Relaxed structures: MnGaGe

Biaxial strain was applied to MnGaGe in the (100) plane. Positive strain is tensile. The atoms and the rest of the lattice relaxed, so that the only stress is the imposed one.

MnGaGe (P4/nmm), spin-polarized, relaxed in r2SCAN+rVV10:
{"group": "P4/nmm", "origin": 2, "cell": {"a": 3.972, "c": 5.876}, "sites": [["Ga", "2c", 0.25, 0.25, 0.7028], ["Ge", "2c", 0.25, 0.25, 0.2819], ["Mn", "2a", 0.25, 0.75, 0]]}

MnGaGe (P4/nmm), -1.2% biaxial strain in the (100) plane, spin-polarized, relaxed in r2SCAN:
{"group": "Pmmn", "origin": 2, "cell": {"a": 3.966, "b": 4.038, "c": 5.825}, "sites": [["Ga", "2b", 0.25, 0.75, 0.2964], ["Ge", "2b", 0.25, 0.75, 0.7192], ["Mn", "2a", 0.25, 0.25, 0.9999]]}

MnGaGe (P4/nmm), -1.2% biaxial strain in the (100) plane, spin-polarized, relaxed in PBEsol:
{"group": "Pmmn", "origin": 2, "cell": {"a": 3.832, "b": 3.932, "c": 5.682}, "sites": [["Ga", "2b", 0.25, 0.75, 0.2923], ["Ge", "2b", 0.25, 0.75, 0.7246], ["Mn", "2a", 0.25, 0.25, 0.9994]]}

MnGaGe (P4/nmm), -1.2% biaxial strain in the (100) plane, spin-polarized, relaxed in r2SCAN+rVV10:
{"group": "Pmmn", "origin": 2, "cell": {"a": 3.925, "b": 4.001, "c": 5.805}, "sites": [["Ga", "2b", 0.25, 0.75, 0.2964], ["Ge", "2b", 0.25, 0.75, 0.7184], ["Mn", "2a", 0.25, 0.25, 0.9999]]}

MnGaGe (P4/nmm), -1.2% biaxial strain in the (100) plane, spin-polarized, relaxed in HISS (doubtful):
{"group": "Pmmn", "origin": 2, "cell": {"a": 4.17, "b": 4.237, "c": 5.919}, "sites": [["Ga", "2b", 0.25, 0.75, 0.3052], ["Ge", "2b", 0.25, 0.75, 0.7188], ["Mn", "2a", 0.25, 0.25, 0.9996]]}

MnGaGe (P4/nmm), -2.4% biaxial strain in the (100) plane, spin-polarized, relaxed in r2SCAN:
{"group": "Pmmn", "origin": 2, "cell": {"a": 3.918, "b": 4.066, "c": 5.754}, "sites": [["Ga", "2b", 0.25, 0.75, 0.2956], ["Ge", "2b", 0.25, 0.75, 0.7196], ["Mn", "2a", 0.25, 0.25, 0.9998]]}

MnGaGe (P4/nmm), -2.4% biaxial strain in the (100) plane, spin-polarized, relaxed in PBEsol:
{"group": "Pmmn", "origin": 2, "cell": {"a": 3.786, "b": 3.978, "c": 5.613}, "sites": [["Ga", "2b", 0.25, 0.75, 0.2918], ["Ge", "2b", 0.25, 0.75, 0.7249], ["Mn", "2a", 0.25, 0.25, 0.9989]]}

MnGaGe (P4/nmm), -2.4% biaxial strain in the (100) plane, spin-polarized, relaxed in r2SCAN+rVV10:
{"group": "Pmmn", "origin": 2, "cell": {"a": 3.877, "b": 4.027, "c": 5.735}, "sites": [["Ga", "2b", 0.25, 0.75, 0.2957], ["Ge", "2b", 0.25, 0.75, 0.7187], ["Mn", "2a", 0.25, 0.25, 0.9998]]}

MnGaGe (P4/nmm), -2.4% biaxial strain in the (100) plane, spin-polarized, relaxed in HISS (doubtful):
{"group": "Pmmn", "origin": 2, "cell": {"a": 4.12, "b": 4.226, "c": 5.847}, "sites": [["Ga", "2b", 0.25, 0.75, 0.3031], ["Ge", "2b", 0.25, 0.75, 0.7204], ["Mn", "2a", 0.25, 0.25, 0.9995]]}

MnGaGe (P4/nmm), -3.6% biaxial strain in the (100) plane, spin-polarized, relaxed in r2SCAN:
{"group": "Pmmn", "origin": 2, "cell": {"a": 3.87, "b": 4.1, "c": 5.683}, "sites": [["Ga", "2b", 0.25, 0.75, 0.2949], ["Ge", "2b", 0.25, 0.75, 0.72], ["Mn", "2a", 0.25, 0.25, 0.9995]]}

MnGaGe (P4/nmm), -3.6% biaxial strain in the (100) plane, spin-polarized, relaxed in PBEsol:
{"group": "Pmmn", "origin": 2, "cell": {"a": 3.739, "b": 4.023, "c": 5.544}, "sites": [["Ga", "2b", 0.25, 0.75, 0.2914], ["Ge", "2b", 0.25, 0.75, 0.7252], ["Mn", "2a", 0.25, 0.25, 0.9986]]}

MnGaGe (P4/nmm), -3.6% biaxial strain in the (100) plane, spin-polarized, relaxed in r2SCAN+rVV10:
{"group": "Pmmn", "origin": 2, "cell": {"a": 3.829, "b": 3.997, "c": 5.664}, "sites": [["Ga", "2b", 0.25, 0.75, 0.2953], ["Ge", "2b", 0.25, 0.75, 0.7177], ["Mn", "2a", 0.25, 0.25, 0.9996]]}

MnGaGe (P4/nmm), -3.6% biaxial strain in the (100) plane, spin-polarized, relaxed in HSE06 (doubtful):
{"group": "Pmmn", "origin": 2, "cell": {"a": 4.032, "b": 4.261, "c": 5.741}, "sites": [["Ga", "2b", 0.25, 0.75, 0.2991], ["Ge", "2b", 0.25, 0.75, 0.7216], ["Mn", "2a", 0.25, 0.25, 0.9992]]}

MnGaGe (P4/nmm), -3.6% biaxial strain in the (100) plane, spin-polarized, relaxed in HISS (doubtful):
{"group": "Pmmn", "origin": 2, "cell": {"a": 4.069, "b": 4.248, "c": 5.776}, "sites": [["Ga", "2b", 0.25, 0.75, 0.3016], ["Ge", "2b", 0.25, 0.75, 0.7205], ["Mn", "2a", 0.25, 0.25, 0.9992]]}

MnGaGe (P4/nmm), -3.6% biaxial strain in the (100) plane, other dimensions held, spin-polarized, relaxed in r2SCAN:
{"group": "Pmmn", "origin": 2, "cell": {"a": 3.87, "b": 4.014, "c": 5.683}, "sites": [["Ga", "2b", 0.25, 0.75, 0.2952], ["Ge", "2b", 0.25, 0.75, 0.7188], ["Mn", "2a", 0.25, 0.25, 0.9997]]}

MnGaGe (P4/nmm), -3.6% biaxial strain in the (100) plane, other dimensions held, spin-polarized, relaxed in PBEsol:
{"group": "Pmmn", "origin": 2, "cell": {"a": 3.739, "b": 3.879, "c": 5.544}, "sites": [["Ga", "2b", 0.25, 0.75, 0.2924], ["Ge", "2b", 0.25, 0.75, 0.7233], ["Mn", "2a", 0.25, 0.25, 0.9992]]}

MnGaGe (P4/nmm), -3.6% biaxial strain in the (100) plane, other dimensions held, spin-polarized, relaxed in r2SCAN+rVV10:
{"group": "Pmmn", "origin": 2, "cell": {"a": 3.829, "b": 3.972, "c": 5.664}, "sites": [["Ga", "2b", 0.25, 0.75, 0.2955], ["Ge", "2b", 0.25, 0.75, 0.7175], ["Mn", "2a", 0.25, 0.25, 0.9997]]}

MnGaGe (P4/nmm), -3.6% biaxial strain in the (100) plane, other dimensions held, spin-polarized, relaxed in HISS (doubtful):
{"group": "Pmmn", "origin": 2, "cell": {"a": 4.069, "b": 4.221, "c": 5.776}, "sites": [["Ga", "2b", 0.25, 0.75, 0.3016], ["Ge", "2b", 0.25, 0.75, 0.7199], ["Mn", "2a", 0.25, 0.25, 0.9996]]}
